Orthorhombic NiPdIn2 from first principles

This crystal was derived from NiIn (Pm-3m) by making a 3 + 3 superlattice of Ni and Pd (110) planes.

r2SCAN: meta-GGA DFT, gave the structure
HSE06: hybrid DFT, relaxed for itself
SevenNet-l3i5: machine-learned potential, relaxed for itself

Computing times, on virtual CPUs of a shared AMD EPYC server
Method | k-points | One run
r2SCAN | 10×7×2 | 2.1 min on 1 CPU
HSE06 | 10×7×2 | 89 s on 6 CPUs
SevenNet-l3i5 | n/a | under 1 s on 1 CPU
One run is the wall time to compute the 12-atom cell from scratch, at fixed geometry with those k-points, plus any analysis of its bands, orbitals and charges, which differs between methods.

r2SCAN: This metal's shear constants change too much with the k-mesh or smearing to give. The properties listed below are for a state with no moment on Ni. HSE06 tends to make a metal's bands too wide and its moments too large, so a GGA is often nearer to measurement. The density of states is a broadened average over interpolated bands, and can be 20% or more from the value at the Fermi level itself.

The crystal is orthorhombic (Pmmm). Its primitive cell in JSON:
{"lattice_angstrom": [[3.1975, 0.0, 0.0], [0.0, 4.5286, 0.0], [0.0, 0.0, 13.5318]], "species": ["Pd", "Pd", "Pd", "Ni", "Ni", "Ni", "In", "In", "In", "In", "In", "In"], "fractional": [[0.0, 0.0, 0.9939], [0.0, 0.0, 0.3394], [0.0, 0.5, 0.1667], [0.0, 0.0, 0.6667], [0.0, 0.5, 0.507], [0.0, 0.5, 0.8263], [0.5, 0.5, 0.9896], [0.5, 0.5, 0.3437], [0.5, 0.5, 0.6667], [0.5, 0.0, 0.1667], [0.5, 0.0, 0.5095], [0.5, 0.0, 0.8238]]}

Method | Formation energy (eV/atom) | Volume per atom (Å³) | Bulk modulus (GPa) | Density of states within 0.4 eV of E_F (states/eV per atom)
r2SCAN | −0.328 | 16.33 | 134 | 0.39
HSE06 | −0.449 | 16.36 | 130 | 0.29
SevenNet-l3i5 | −0.287 | 16.95 | n/a | n/a

It has no band gap in r2SCAN, and the states at the Fermi level are mainly Ni d and In p. It has none in HSE06 either.

At 0 K, PBEsol in a DFT program finds no imaginary vibration at the zone centre, though SevenNet-l3i5 finds it unstable, with imaginary vibration at the zone centre (down to 47i cm⁻¹).